Trigonal Hf2Zr2TiS10 from first principles

This crystal was derived from Hf2Zr2TiO10 (R-3m; itself made from ZrO2 by substitution) by replacing O by S.

We optimised the atoms and lattice with plane-wave PBEsol, keeping the symmetry. We then ran r2SCAN+rVV10 on the result. For comparison we relaxed it with the machine-learned potential SevenNet-l3i5.

Computing times, on virtual CPUs of a shared Intel Xeon (Granite Rapids) server
Method | k-points | One run
PBEsol | 8×8×8 | 60 s on 6 CPUs
r2SCAN+rVV10 | 8×8×8 | 4.6 min on 2 CPUs
SevenNet-l3i5 | n/a | under 1 s on 1 CPU
One run is the wall time to compute the 15-atom cell from scratch, at fixed geometry with those k-points, plus any analysis of its bands, orbitals and charges, which differs between methods.

The cell's proportions changed by 31% as it relaxed. A machine-learned potential finds that this structure, once disturbed, distorts and gains at least 223 meV per atom. The density of states is a broadened average over interpolated bands, and can be 20% or more from the value at the Fermi level itself. The formation energy's elemental references include the S8 molecule.

data_Hf2Zr2TiS10
_symmetry_space_group_name_H-M 'R-3m'
_symmetry_Int_Tables_number 166
_cell_length_a 4.651
_cell_length_b 4.651
_cell_length_c 42.943
_cell_angle_alpha 90
_cell_angle_beta 90
_cell_angle_gamma 120
loop_
_atom_site_label
_atom_site_fract_x
_atom_site_fract_y
_atom_site_fract_z
S1 0 0 0.4445
S2 0 0 0.1618
S3 0 0 0.2396
S4 0 0 0.044
S5 0 0 0.3584
Ti1 0 0 0.5
Zr1 0 0 0.2992
Hf1 0 0 0.1029

At 0 K, SevenNet-l3i5 finds no imaginary vibration in a supercell of 60 atoms.

Property | PBEsol | SevenNet-l3i5 | r2SCAN+rVV10
Formation energy (eV/atom) | −1.300 | −1.262 | n/a
Volume per atom (Å³) | 17.88 | 18.78 | n/a
Bulk modulus (GPa) | n/a | 103 | n/a
Density of states within 0.4 eV of E_F (states/eV per atom) | 0.30 | n/a | 0.22

It has no band gap in PBEsol, and the states at the Fermi level are mainly S p and Ti d.